Relaxed structures: Ti2Nb2In

The outermost plane of In on both faces of a (010) film of Ti2Nb2In was replaced by Al, Ga or Sn. The film has 25 atoms in its cell. They relaxed, at the in-plane lattice that an earlier step gave it.

A (010) film of Ti2Nb2In, about 11 Å thick (on the ordered crystal's own axes), relaxed in PBEsol:
25
Lattice="2.8895 0.0001 0 -0.8954 13.9169 0 0 0 21.8586" pbc="T T F"
In -0.448 6.958 6.458
Ti 1.385 1.556 6.566
Nb 0.317 4.032 6.593
Nb 1.677 9.885 6.593
Ti 0.609 12.361 6.566
In 0 0 8.702
Nb 2.343 2.851 8.715
Ti 1.256 5.459 8.675
Ti 0.738 8.458 8.675
Nb -0.349 11.066 8.715
Ti 1.362 1.479 10.929
Nb 0.235 4.091 10.929
In -0.448 6.958 10.929
Nb 1.759 9.826 10.929
Ti 0.633 12.438 10.929
Nb 2.343 2.851 13.144
Nb -0.349 11.066 13.144
In 0 0 13.156
Ti 1.256 5.459 13.183
Ti 0.738 8.458 13.183
Ti 1.385 1.556 15.293
Nb 0.317 4.032 15.266
Nb 1.677 9.885 15.266
Ti 0.609 12.361 15.293
In -0.448 6.958 15.401

A (010) film of Ti2Nb2In, about 11 Å thick (on the ordered crystal's own axes), relaxed in r2SCAN:
25
Lattice="2.8895 0.0001 0 -0.8954 13.9169 0 0 0 21.8586" pbc="T T F"
In -0.448 6.958 6.382
Ti 1.389 1.553 6.476
Nb 0.307 4.026 6.505
Nb 1.687 9.891 6.505
Ti 0.605 12.364 6.476
Ti 1.271 5.465 8.638
Ti 0.723 8.452 8.638
In 0 0 8.659
Nb 2.342 2.858 8.674
Nb -0.347 11.059 8.674
Ti 1.358 1.476 10.929
Nb 0.238 4.091 10.929
In -0.448 6.958 10.929
Nb 1.756 9.826 10.929
Ti 0.636 12.441 10.929
In 0 0 13.199
Nb 2.342 2.858 13.184
Ti 1.271 5.465 13.22
Ti 0.723 8.452 13.22
Nb -0.347 11.059 13.184
Ti 1.389 1.553 15.383
Nb 0.307 4.026 15.353
Nb 1.687 9.891 15.353
Ti 0.605 12.364 15.383
In -0.448 6.958 15.476

A (010) film of Ti2Nb2In, about 11 Å thick (on the ordered crystal's own axes), with Al for the outermost In, spin-polarized, relaxed in PBEsol:
25
Lattice="2.8895 0.0001 0 -0.8954 13.9169 0 0 0 21.942" pbc="T T F"
Ti 1.377 1.595 6.617
Nb 0.297 4.12 6.641
Nb 1.697 9.798 6.641
Ti 0.617 12.322 6.617
Al -0.448 6.958 6.758
In 0 0 8.733
Nb 2.34 2.868 8.744
Ti 1.24 5.489 8.71
Ti 0.754 8.428 8.71
Nb -0.346 11.049 8.744
Ti 1.361 1.479 10.971
Nb 0.233 4.078 10.971
In -0.448 6.958 10.971
Nb 1.762 9.839 10.971
Ti 0.633 12.438 10.971
In 0 0 13.209
Nb 2.34 2.868 13.198
Ti 1.24 5.489 13.232
Ti 0.754 8.428 13.232
Nb -0.346 11.049 13.198
Al -0.448 6.958 15.184
Ti 1.377 1.595 15.325
Nb 0.297 4.12 15.301
Nb 1.697 9.798 15.301
Ti 0.617 12.322 15.325

A (010) film of Ti2Nb2In, about 11 Å thick (on the ordered crystal's own axes), with Al for the outermost In, spin-polarized, relaxed in r2SCAN (doubtful):
25
Lattice="2.8895 0.0001 0 -0.8954 13.9169 0 0 0 21.942" pbc="T T F"
Ti 1.418 1.553 6.511
Nb 0.433 4.229 6.503
Nb 1.561 9.688 6.503
Ti 0.576 12.364 6.511
Al -0.448 6.958 6.592
Nb 2.441 2.926 8.649
Nb -0.447 10.991 8.649
In 0 0 8.707
Ti 1.295 5.539 8.656
Ti 0.699 8.378 8.656
Ti 1.42 1.476 10.971
Nb 0.344 4.11 10.971
In -0.448 6.958 10.971
Nb 1.651 9.807 10.971
Ti 0.574 12.441 10.971
In 0 0 13.235
Nb 2.441 2.926 13.293
Ti 1.295 5.539 13.286
Ti 0.699 8.378 13.286
Nb -0.447 10.991 13.293
Ti 1.418 1.553 15.431
Nb 0.433 4.229 15.439
Al -0.448 6.958 15.35
Nb 1.561 9.688 15.439
Ti 0.576 12.364 15.431

A (010) film of Ti2Nb2In, about 11 Å thick (on the ordered crystal's own axes), with Ga for the outermost In, spin-polarized, relaxed in PBEsol:
25
Lattice="2.8895 0.0001 0 -0.8954 13.9169 0 0 0 21.942" pbc="T T F"
Ti 1.377 1.622 6.602
Ti 0.617 12.295 6.602
Nb 0.258 4.146 6.651
Nb 1.736 9.771 6.651
Ga -0.448 6.958 6.811
In 0 0 8.715
Nb 2.321 2.867 8.741
Ti 1.253 5.49 8.727
Ti 0.741 8.427 8.727
Nb -0.327 11.05 8.741
Ti 1.364 1.471 10.971
Nb 0.211 4.071 10.971
In -0.448 6.958 10.971
Nb 1.783 9.846 10.971
Ti 0.63 12.446 10.971
In 0 0 13.227
Nb 2.321 2.867 13.201
Ti 1.253 5.49 13.215
Ti 0.741 8.427 13.215
Nb -0.327 11.05 13.201
Ga -0.448 6.958 15.131
Ti 1.377 1.622 15.34
Nb 0.258 4.146 15.291
Nb 1.736 9.771 15.291
Ti 0.617 12.295 15.34

A (010) film of Ti2Nb2In, about 11 Å thick (on the ordered crystal's own axes), with Ga for the outermost In, spin-polarized, relaxed in r2SCAN (doubtful):
25
Lattice="2.8895 0.0001 0 -0.8954 13.9169 0 0 0 21.942" pbc="T T F"
Ti 1.397 1.582 6.496
Nb 0.39 4.268 6.507
Nb 1.604 9.649 6.507
Ti 0.597 12.335 6.496
Ga -0.448 6.958 6.682
Nb 2.401 2.921 8.641
Nb -0.406 10.996 8.641
In 0 0 8.693
Ti 1.287 5.528 8.674
Ti 0.707 8.389 8.674
Ti 1.384 1.486 10.971
Nb 0.297 4.07 10.971
In -0.448 6.958 10.971
Nb 1.697 9.847 10.971
Ti 0.61 12.431 10.971
In 0 0 13.25
Nb 2.401 2.921 13.301
Ti 1.287 5.528 13.268
Ti 0.707 8.389 13.268
Nb -0.406 10.996 13.301
Ga -0.448 6.958 15.26
Ti 1.397 1.582 15.446
Nb 0.39 4.268 15.435
Nb 1.604 9.649 15.435
Ti 0.597 12.335 15.446

A (010) film of Ti2Nb2In, about 11 Å thick (on the ordered crystal's own axes), with Sn for the outermost In, spin-polarized, relaxed in PBEsol:
25
Lattice="2.8895 0.0001 0 -0.8954 13.9169 0 0 0 21.942" pbc="T T F"
Sn -0.448 6.958 6.506
Ti 1.403 1.576 6.607
Nb 0.299 4.068 6.632
Nb 1.695 9.849 6.632
Ti 0.591 12.341 6.607
In 0 0 8.738
Nb 2.34 2.858 8.747
Ti 1.255 5.477 8.728
Ti 0.739 8.44 8.728
Nb -0.346 11.059 8.747
Ti 1.373 1.481 10.971
Nb 0.216 4.085 10.971
In -0.448 6.958 10.971
Nb 1.778 9.832 10.971
Ti 0.621 12.436 10.971
In 0 0 13.205
Nb 2.34 2.858 13.195
Ti 1.255 5.477 13.214
Ti 0.739 8.44 13.214
Nb -0.346 11.059 13.195
Ti 1.403 1.576 15.335
Nb 0.299 4.068 15.31
Nb 1.695 9.849 15.31
Ti 0.591 12.341 15.335
Sn -0.448 6.958 15.436
